Crystal record: TiTaO4 (Pmmm)

TiTaO4 was derived from TiVO4 (Pmmm; itself made from TiO2 by substitution) by replacing V by Ta.

Method
PBE: plane-wave DFT (VASP), gave the structure
PET-OMat-S: machine-learned potential, relaxed for itself
r2SCAN: meta-GGA DFT (VASP), relaxed for itself

Computing times, on virtual CPUs of a shared server
Method | k-points | One run
PBE (VASP) | 10×5×5 | 2.6 min on 6 CPUs
r2SCAN (VASP) | 10×5×5 | 3.4 min on 12 CPUs
PET-OMat-S | n/a | under 1 s on 1 CPU
One run is the wall time to compute the 12-atom cell from scratch, at fixed geometry with those k-points, plus any analysis of its bands, orbitals and charges, which differs between methods.

The density of states is a broadened average over interpolated bands, and can be 20% or more from the value at the Fermi level itself. PBE often misses the gap of magnetic compounds like this one. The spins were started parallel, and another order may lie lower.

Properties
Property | Method and value
Formation energy (eV/atom) | PBE gives −2.829
Spin moment per atom (μB) | PBE gives 0.08, r2SCAN gives 0.11
Volume per atom (Å³) | PBE gives 11.49, PET-OMat-S gives 11.47, r2SCAN gives 11.27
Bulk modulus (GPa) | PET-OMat-S gives 218
Density of states within 0.4 eV of E_F (states/eV per atom) | PBE gives 0.45, r2SCAN gives 0.38

It has no band gap in PBE, and the states at the Fermi level are mainly Ti d and Ta d.

Experiment
A sample of this composition has been made, with a cell that fits P42/mnm (quoted by Hiroi, 2015).

Stability
At 0 K, PET-OMat-S finds it unstable, with imaginary vibration at the zone centre (down to 136i cm⁻¹).

Structure
The crystal is orthorhombic (Pmmm). Its primitive cell in extended XYZ format, in Å:
12
Lattice="-3.0012 0 0 0 -6.7963 0 0 0 6.7579" pbc="T T T"
O -1.501 0 2.035
O 0 -1.999 3.379
O 0 -4.797 3.379
O -1.501 0 4.723
O -1.501 -3.398 5.386
O 0 -5.476 0
O 0 -1.321 0
O -1.501 -3.398 1.372
Ti -1.501 0 0
Ti 0 -3.398 0
Ta 0 0 3.379
Ta -1.501 -3.398 3.379